Relaxed structures: LiNbO3

In LiNbO3, every O atom was replaced by S or Se. Each began in the structure of LiNbO3, and the atoms and the lattice relaxed within its symmetry.

LiNbO3 (R-3), relaxed in SCAN+rVV10 (VASP):
{"group": "R-3", "cell": {"a": 5.182, "c": 14.041}, "sites": [["Li", "6c", 0, 0, 0.1441], ["Nb", "6c", 0, 0, 0.357], ["O", "18f", 0.017, 0.6401, 0.9214]]}

LiNbO3 (R-3), relaxed in vdW-DF-C09 (SIESTA):
{"group": "R-3", "cell": {"a": 5.207, "c": 14.128}, "sites": [["Li", "6c", 0, 0, 0.1418], ["Nb", "6c", 0, 0, 0.3559], ["O", "18f", 0.0178, 0.3779, 0.9215]]}

LiNbS3 (R-3), relaxed in PBEsol (VASP):
{"group": "R-3", "cell": {"a": 6.144, "c": 17.336}, "sites": [["Li", "6c", 0, 0, 0.1531], ["Nb", "6c", 0, 0, 0.348], ["S", "18f", 0.0085, 0.6491, 0.9186]]}

LiNbS3 (R-3), relaxed in r2SCAN (VASP):
{"group": "R-3", "cell": {"a": 6.221, "c": 17.663}, "sites": [["Li", "6c", 0, 0, 0.1518], ["Nb", "6c", 0, 0, 0.3506], ["S", "18f", 0.0096, 0.647, 0.9199]]}

LiNbS3 (R-3), relaxed in SCAN+rVV10 (VASP):
{"group": "R-3", "cell": {"a": 6.193, "c": 17.48}, "sites": [["Li", "6c", 0, 0, 0.1531], ["Nb", "6c", 0, 0, 0.3506], ["S", "18f", 0.0093, 0.6491, 0.9192]]}

LiNbS3 (R-3), relaxed in HSE06 (VASP):
{"group": "R-3", "cell": {"a": 6.205, "c": 17.701}, "sites": [["Li", "6c", 0, 0, 0.149], ["Nb", "6c", 0, 0, 0.3507], ["S", "18f", 0.0105, 0.3668, 0.9203]]}

LiNbSe3 (R-3), relaxed in r2SCAN (VASP):
{"group": "R-3", "cell": {"a": 6.526, "c": 18.468}, "sites": [["Li", "6c", 0, 0, 0.1525], ["Nb", "6c", 0, 0, 0.3494], ["Se", "18f", 0.0086, 0.6497, 0.9193]]}

LiNbSe3 (R-3), relaxed in SCAN+rVV10 (VASP):
{"group": "R-3", "cell": {"a": 6.482, "c": 18.336}, "sites": [["Li", "6c", 0, 0, 0.1542], ["Nb", "6c", 0, 0, 0.3487], ["Se", "18f", 0.0078, 0.3556, 0.9188]]}

LiNbSe3 (R-3), relaxed in HSE06 (VASP):
{"group": "R-3", "cell": {"a": 6.499, "c": 18.5}, "sites": [["Li", "6c", 0, 0, 0.1519], ["Nb", "6c", 0, 0, 0.3495], ["Se", "18f", 0.0094, 0.6475, 0.9198]]}

LiNbSe3 (R-3), relaxed in vdW-DF-C09 (SIESTA):
{"group": "R-3", "cell": {"a": 6.48, "c": 18.288}, "sites": [["Li", "6c", 0, 0, 0.1571], ["Nb", "6c", 0, 0, 0.3475], ["Se", "18f", 0.0061, 0.3501, 0.9186]]}
